Computed properties of K2SnBr3I3 (Fmm2)

K2SnBr3I3 was derived from Cs2SnCl3I3 (Fmm2; itself made from Cs2SnI6 by substitution) by replacing Cl by Br, then replacing Cs by K.

How was it computed?
We optimised the atoms and lattice with plane-wave PBE in our DFT code, keeping the symmetry. We then ran the hybrid PBE0@PBE (GPAW) on the result.

Computing times, on virtual CPUs of a shared Intel Xeon (Granite Rapids) server
Method | k-points | One run
PBE (our DFT code) | 4×4×4 | 1.9 min on 1 CPU
PBE0@PBE (GPAW) | 2×2×2 | not given
One run is the wall time to compute the 9-atom cell from scratch, at fixed geometry with those k-points, plus any analysis of its bands, orbitals and charges, which differs between methods.

A machine-learned potential finds that this structure, once disturbed, distorts and gains at least 29 meV per atom. Spin-orbit coupling is left out of the properties listed below, though the crystal holds I. The formation energy's elemental references include the Br2 molecule and the I2 molecule.

Where are the atoms?
The crystal is orthorhombic (Fmm2). Its primitive cell in JSON:
{"lattice_angstrom": [[0.1794, -7.9232, 0.0], [4.0517, -4.0322, 5.8295], [-3.8723, -3.891, 5.8295]], "species": ["Br", "Br", "Br", "Sn", "I", "I", "I", "K", "K"], "fractional": [[0.2465, 0.763, 0.237], [0.763, 0.2465, 0.7535], [0.2371, 0.2371, 0.7629], [0.0045, 0.0045, 0.9955], [0.2504, 0.7549, 0.7496], [0.7549, 0.2504, 0.2451], [0.7521, 0.7521, 0.2479], [0.7457, 0.7457, 0.7543], [0.2457, 0.2457, 0.2543]]}

What is known of its stability?
At 0 K, the machine-learned potential PET-MAD-S 1.6 finds it unstable, with imaginary vibration at the zone centre (down to 40i cm⁻¹).

What does the calculation predict?
Method | Band gap (eV) | Formation energy (eV/atom) | Volume per atom (Å³) | Harmonic-mean electron mass (m_e)
PBE | 0.47 | −1.106 | 40.65 | 0.272
PBE0@PBE | 1.97 | n/a | n/a | n/a

In PBE the gap is direct; the valence edge is mainly I p; the conduction edge is mainly Sn s, I p and Br p.